VIrCoGa (F-43m)

The starting structure is a calculated one from the Open Quantum Materials Database.

Method
We optimised the atoms and lattice with plane-wave r2SCAN in VASP, keeping the symmetry. We then ran AM05 (VASP) on the result. For comparison we relaxed it with PBEsol (Quantum ESPRESSO) and the machine-learned potential SevenNet-l3i5.

Computing times, on virtual CPUs of a shared AMD EPYC server
Method | k-points | One run
r2SCAN (VASP) | 11×11×11 | not given
r2SCAN (GPAW) | 11×11×11 | 2.1 min on 8 CPUs
PBEsol (Quantum ESPRESSO) | 11×11×11 | not given
AM05 (VASP) | 11×11×11 | not given
HSE06 (VASP) | 10×10×10 | not given
RPA@PBEsol (VASP) | n/a | not given
SevenNet-l3i5 | n/a | under 1 s on 1 CPU
PBEsol+DMFT (w2dynamics) | 18×18×18 | not given
One run is the wall time to compute the 4-atom cell from scratch, at fixed geometry with those k-points, plus any analysis of its bands, orbitals and charges, which differs between methods. HSE06 (VASP) takes its exact exchange from every second k-point along each axis. The RPA's time for a cell covers about twenty starts of its program, on the primitive cell and several k-meshes, which count as one run. DMFT's k-points and times are for primitive cells, which can have fewer atoms, and one run covers its bands and all the iterations of its loop.

r2SCAN tends to overstate a metal's moments. The Fermi velocity is from interpolated bands, which at times puts it 10 to 20% too low. The density of states is a broadened average over interpolated bands, and can be 20% or more from the value at the Fermi level itself. Bulk VIrCoGa was computed with parallel spins. At its relaxed geometry under PBEsol, one antiparallel start ends about 30 meV per magnetic atom higher, and no other order was tried. A review of the runs doubts the density of states from r2SCAN (VASP), as the average over energy may be far from the value at the Fermi level itself, and can even change the other way.

Properties
Property | r2SCAN | PBEsol | SevenNet-l3i5 | AM05
Formation energy (eV/atom) | −0.504 | n/a | −0.380 | n/a
Spin moment per atom (μB) | 0.50 | 0.50 | n/a | 0.50
Volume per atom (Å³) | 13.07 | 12.76 | 13.21 | n/a
Density of states at E_F (states/eV per atom) | 0.35 | 0.58 | n/a | 0.59
Mean Fermi velocity (10⁵ m/s) | 1.5 | 1.8 | n/a | 1.7

It has no band gap in r2SCAN, and the states at the Fermi level are mainly V d and Co d. Dynamical mean-field theory (PBEsol+DMFT in w2dynamics; U = 7.3 eV and J = 0.88 eV on Co d; U = 4.9 eV and J = 0.64 eV on V d) describes the paramagnet at 600 K. Such results depend on U and J. The paramagnet is a bad metal, in which d electrons of Co scatter too strongly to form quasiparticles, so it has no mass enhancement. It has unscreened d moments of up to 1.3 μB.

Stability
At 0 K, SevenNet-l3i5 finds it unstable, with imaginary vibration at the zone centre (down to 54i cm⁻¹). The RPA's numerical error is about 5 meV per atom in a crystal with a clear gap and 15 in one without (40 in a magnetic metal), or at times three times that, so it doesn't resolve smaller differences. Its formation energies count from magnetic elements whose own energies can be 0.1 to 0.2 eV per atom off. In RPA@PBEsol (VASP), at the r2SCAN geometry and so with some strain energy, this crystal's formation energy from the elements is −0.414 eV/atom.

Structure
The crystal is cubic (F-43m). Its primitive cell in JSON:
{"lattice_angstrom": [[0.0, 2.9677, 2.9677], [2.9677, 0.0, 2.9677], [2.9677, 2.9677, 0.0]], "species": ["V", "Co", "Ga", "Ir"], "fractional": [[0.0, 0.0, 0.0], [0.75, 0.75, 0.75], [0.5, 0.5, 0.5], [0.25, 0.25, 0.25]]}